Crystal record: IrCo2Ni (P4/mmm)

The starting structure is that of Co (Fm-3m), with 1/4 of the Co replaced by Ir and 1/4 of the Co replaced by Ni in one ordered arrangement.

We optimised the atoms and lattice with plane-wave PBEsol in VASP, keeping the symmetry. For comparison we relaxed it with the machine-learned potential PET-OMat-S.

Computing times, on virtual CPUs of a shared server
Method | k-points | One run
PBEsol (VASP) | 14×14×5 | 3.5 min on 1 CPU
r2SCAN (VASP) | 14×14×5 | 9.4 min on 2 CPUs
PET-OMat-S | n/a | under 1 s on 1 CPU
One run is the wall time to compute the 4-atom cell from scratch, at fixed geometry with those k-points, plus any analysis of its bands, orbitals and charges, which differs between methods.

The plasma energy is the unscreened one, from the bands' slopes on the Fermi surface, which was sampled on a fine grid of its own, and not on the k-mesh. It is not the plasmon's energy, which is shifted by transitions between bands. Among metals that have been measured, Drude fits to optical data mostly come within 10% of such values for simple and noble metals. They are up to about 40% lower for transition metals and their compounds, and lower still for strongly correlated ones. The mean over directions is a root mean square. Spin-orbit coupling can matter with Ir: in tests on metals with 5d elements, it lowered the plasma energy by 5% typically and 17% at most. Bulk IrCo2Ni was computed with parallel spins. At its relaxed geometry under PBEsol, the lower of two antiparallel starts ends about 15 meV per magnetic atom lower, so the moment, gap and stability given are not the ground state's.

Property | PBEsol | PET-OMat-S
Formation energy (eV/atom) | 0.077 | 0.058
Spin moment per atom (μB) | 0.92 | n/a
Volume per atom (Å³) | 11.43 | 11.87
Drude plasma energy (mean over directions), in eV | 5.97 | n/a

It has no band gap in PBEsol, and the states at the Fermi level are mainly Co d and Ir d. r2SCAN in the program VASP disagrees on the spin moment per atom, giving 1.33 μB.

At 0 K, PET-OMat-S finds no imaginary vibration in a supercell of 64 atoms. In PBEsol it is unstable against its elements.

The crystal is tetragonal (P4/mmm). Its primitive cell in fractional coordinates:
a, b, c = 2.567, 2.567, 6.936 Å; α, β, γ = 90°, 90°, 90°
Co 0 0 0.2385
Co 0 0 0.7615
Ni 0.5 0.5 0
Ir 0.5 0.5 0.5